Relaxed structures: PdIn2

In PdIn2, one In atom in 24 (11-fold site) was replaced by Ge or Sn. All runs used one cell of 36 atoms, in which the atoms and the lattice relaxed.

PdIn2 (C2/m), relaxed in r2SCAN:
{"group": "C2/m", "cell": {"a": 6.311, "b": 12.798, "c": 6.314, "beta": 90.23}, "sites": [["In", "4i", 0.1794, 0.5, 0.8208], ["In", "4i", 0.1796, 0, 0.6791], ["In", "8j", 0.2494, 0.2495, 0.7501], ["Pd", "4g", 0, 0.119, 0], ["Pd", "4h", 0, 0.3808, 0.5]]}

PdIn2 (C2/m), relaxed in PBEsol:
{"group": "C2/m", "cell": {"a": 6.274, "b": 12.676, "c": 6.272, "beta": 90.23}, "sites": [["In", "4i", 0.1751, 0.5, 0.825], ["In", "4i", 0.1754, 0, 0.6749], ["In", "8j", 0.2493, 0.2505, 0.2499], ["Pd", "4g", 0, 0.1184, 0], ["Pd", "4h", 0, 0.3815, 0.5]]}

PdIn2 (C2/m), relaxed in HSE06:
{"group": "C2/m", "cell": {"a": 6.31, "b": 12.83, "c": 6.321, "beta": 90.2}, "sites": [["In", "4i", 0.1807, 0.5, 0.8194], ["In", "4i", 0.1808, 0, 0.6805], ["In", "8j", 0.2497, 0.2504, 0.2499], ["Pd", "4g", 0, 0.1188, 0], ["Pd", "4h", 0, 0.3811, 0.5]]}

Ge substituting for In (11-fold site) in PdIn2 (C2/m), 1 in 24, relaxed in r2SCAN:
36
Lattice="0 -6.2746 -6.2584 -6.3762 3.1726 -6.2953 6.3762 3.1726 -6.2953" pbc="T T T"
In 0 1.167 -16.806
In 0 -1.058 -14.59
In -3.209 -1.515 -14.141
In 3.209 -1.515 -14.141
In 0 2.095 -13.678
Pd -1.538 0.061 -12.573
Pd 1.538 0.061 -12.573
In 0 -1.977 -11.478
In 0 4.3 -11.487
In -3.181 -1.547 -10.983
In 3.181 -1.547 -10.983
In -3.209 1.616 -10.996
In 3.209 1.616 -10.996
In 0 1.152 -10.542
Pd -1.463 -3.181 -9.474
Pd 1.463 -3.181 -9.474
Pd -4.854 0.035 -9.403
Pd 4.854 0.035 -9.403
Pd -1.52 3.182 -9.436
Pd 1.52 3.182 -9.436
In 0 -1.097 -8.297
In -3.135 -1.541 -7.846
In 3.135 -1.541 -7.846
In -3.173 1.593 -7.842
In 3.173 1.593 -7.842
In 0 -4.23 -7.362
In 0 2.087 -7.387
Pd -4.869 3.162 -6.308
Pd 4.869 3.162 -6.308
Pd -1.461 0.07 -6.205
Pd 1.461 0.07 -6.205
In 0 -2.047 -5.166
In -3.201 1.585 -4.717
In 3.201 1.585 -4.717
Ge 0 1.119 -4.237
In 0 -1.007 -2.141

Ge substituting for In (11-fold site) in PdIn2 (C2/m), 1 in 24, relaxed in PBEsol:
36
Lattice="0 -6.2366 -6.2212 -6.3163 3.1535 -6.258 6.3163 3.1535 -6.258" pbc="T T T"
In 0 1.145 -16.694
In 0 -1.028 -14.528
In -3.176 -1.516 -14.057
In 3.176 -1.516 -14.057
In 0 2.101 -13.579
Pd -1.516 0.062 -12.5
Pd 1.516 0.062 -12.5
In 0 -1.981 -11.428
In 0 4.256 -11.437
In -3.151 -1.529 -10.919
In 3.151 -1.529 -10.919
In -3.178 1.614 -10.93
In 3.178 1.614 -10.93
In 0 1.117 -10.453
Pd -1.445 -3.162 -9.415
Pd 1.445 -3.162 -9.415
Pd -1.496 3.161 -9.381
Pd 1.496 3.161 -9.381
Pd -4.814 0.034 -9.346
Pd 4.814 0.034 -9.346
In 0 -1.071 -8.264
In -3.104 -1.541 -7.799
In 3.104 -1.541 -7.799
In -3.14 1.575 -7.795
In 3.14 1.575 -7.795
In 0 -4.186 -7.302
In 0 2.092 -7.327
Pd -4.829 3.143 -6.274
Pd 4.829 3.143 -6.274
Pd -1.442 0.069 -6.165
Pd 1.442 0.069 -6.165
In 0 -2.051 -5.149
In -3.176 1.584 -4.688
In 3.176 1.584 -4.688
Ge 0 1.108 -4.207
In 0 -0.986 -2.144

Ge substituting for In (11-fold site) in PdIn2 (C2/m), 1 in 24, relaxed in HSE06:
36
Lattice="0 -6.283 -6.2643 -6.3905 3.1726 -6.297 6.3905 3.1726 -6.297" pbc="T T T"
In 0 1.167 -16.821
In 0 -1.072 -14.591
In -3.212 -1.532 -14.147
In 3.212 -1.532 -14.147
In 0 2.084 -13.69
Pd -1.537 0.052 -12.577
Pd 1.537 0.052 -12.577
In 0 -1.98 -11.477
In 0 4.308 -11.484
In -3.19 -1.545 -10.989
In 3.19 -1.545 -10.989
In -3.214 1.619 -11
In 3.214 1.619 -11
In 0 1.158 -10.557
Pd -1.466 -3.186 -9.478
Pd 1.466 -3.186 -9.478
Pd -4.867 0.03 -9.41
Pd 4.867 0.03 -9.41
Pd -1.518 3.179 -9.438
Pd 1.518 3.179 -9.438
In 0 -1.112 -8.29
In -3.145 -1.555 -7.849
In 3.145 -1.555 -7.849
In -3.18 1.582 -7.845
In 3.18 1.582 -7.845
In 0 -4.249 -7.38
In 0 2.076 -7.394
Pd -4.881 3.163 -6.311
Pd 4.881 3.163 -6.311
Pd -1.464 0.066 -6.208
Pd 1.464 0.066 -6.208
In 0 -2.039 -5.159
In -3.207 1.591 -4.717
In 3.207 1.591 -4.717
Ge 0 1.155 -4.274
In 0 -1.023 -2.13

Sn substituting for In (11-fold site) in PdIn2 (C2/m), 1 in 24, relaxed in r2SCAN:
36
Lattice="0 -6.3349 -6.3085 -6.389 3.1567 -6.2978 6.389 3.1567 -6.2978" pbc="T T T"
In 0 1.089 -16.848
In 0 -1.158 -14.622
In -3.199 -1.592 -14.181
In 3.199 -1.592 -14.181
In 0 2.019 -13.72
Pd -1.529 -0.011 -12.605
Pd 1.529 -0.011 -12.605
In 0 -2.035 -11.494
In 0 4.274 -11.483
In -3.201 -1.597 -11.028
In 3.201 -1.597 -11.028
In -3.2 1.566 -11.027
In 3.2 1.566 -11.027
In 0 1.135 -10.589
Pd -1.507 -3.183 -9.473
Pd 1.507 -3.183 -9.473
Pd -4.871 -0.014 -9.448
Pd 4.871 -0.014 -9.448
Pd -1.528 3.153 -9.449
Pd 1.528 3.153 -9.449
In 0 -1.132 -8.338
In -3.176 -1.586 -7.88
In 3.176 -1.586 -7.88
In -3.204 1.573 -7.873
In 3.204 1.573 -7.873
In 0 -4.279 -7.394
In 0 2.036 -7.427
Pd -1.507 0.008 -6.292
Pd 1.507 0.008 -6.292
Pd -4.875 3.155 -6.297
Pd 4.875 3.155 -6.297
In 0 -2.074 -5.202
In -3.204 1.576 -4.727
In 3.204 1.576 -4.727
Sn 0 1.092 -4.236
In 0 -1.116 -2.052

Sn substituting for In (11-fold site) in PdIn2 (C2/m), 1 in 24, relaxed in PBEsol:
36
Lattice="0 -6.2929 -6.2661 -6.3322 3.1406 -6.2603 6.3322 3.1406 -6.2603" pbc="T T T"
In 0 1.074 -16.727
In 0 -1.117 -14.558
In -3.171 -1.584 -14.094
In 3.171 -1.584 -14.094
In 0 2.037 -13.613
Pd -1.507 -0.002 -12.528
Pd 1.507 -0.002 -12.528
In 0 -2.041 -11.448
In 0 4.231 -11.436
In -3.169 -1.573 -10.961
In 3.169 -1.573 -10.961
In -3.172 1.572 -10.959
In 3.172 1.572 -10.959
In 0 1.103 -10.495
Pd -1.486 -3.16 -9.414
Pd 1.486 -3.16 -9.414
Pd -4.833 -0.01 -9.389
Pd 4.833 -0.01 -9.389
Pd -1.505 3.139 -9.393
Pd 1.505 3.139 -9.393
In 0 -1.098 -8.309
In -3.148 -1.581 -7.83
In 3.148 -1.581 -7.83
In -3.171 1.559 -7.824
In 3.171 1.559 -7.824
In 0 2.053 -7.357
In 0 -4.229 -7.328
Pd -1.485 0.012 -6.25
Pd 1.485 0.012 -6.25
Pd -4.838 3.14 -6.26
Pd 4.838 3.14 -6.26
In 0 -2.078 -5.186
In -3.178 1.578 -4.699
In 3.178 1.578 -4.699
Sn 0 1.064 -4.186
In 0 -1.097 -2.051

Sn substituting for In (11-fold site) in PdIn2 (C2/m), 1 in 24, relaxed in HSE06:
36
Lattice="0 -6.3413 -6.3172 -6.4009 3.1546 -6.3012 6.4009 3.1546 -6.3012" pbc="T T T"
In 0 1.088 -16.869
In 0 -1.173 -14.628
In -3.202 -1.608 -14.193
In 3.202 -1.608 -14.193
In 0 2.005 -13.739
Pd -1.528 -0.019 -12.614
Pd 1.528 -0.019 -12.614
In 0 -2.035 -11.496
In 0 4.279 -11.483
In -3.208 -1.597 -11.038
In 3.208 -1.597 -11.038
In -3.204 1.568 -11.036
In 3.204 1.568 -11.036
In 0 1.139 -10.607
Pd -1.507 -3.192 -9.483
Pd 1.507 -3.192 -9.483
Pd -4.882 -0.02 -9.456
Pd 4.882 -0.02 -9.456
Pd -1.527 3.149 -9.455
Pd 1.527 3.149 -9.455
In 0 -1.148 -8.336
In -3.181 -1.599 -7.886
In 3.181 -1.599 -7.886
In -3.21 1.561 -7.878
In 3.21 1.561 -7.878
In 0 -4.297 -7.413
In 0 2.025 -7.439
Pd -1.506 0.006 -6.295
Pd 1.506 0.006 -6.295
Pd -4.886 3.153 -6.301
Pd 4.886 3.153 -6.301
In 0 -2.066 -5.195
In -3.208 1.581 -4.729
In 3.208 1.581 -4.729
Sn 0 1.106 -4.253
In 0 -1.123 -2.05
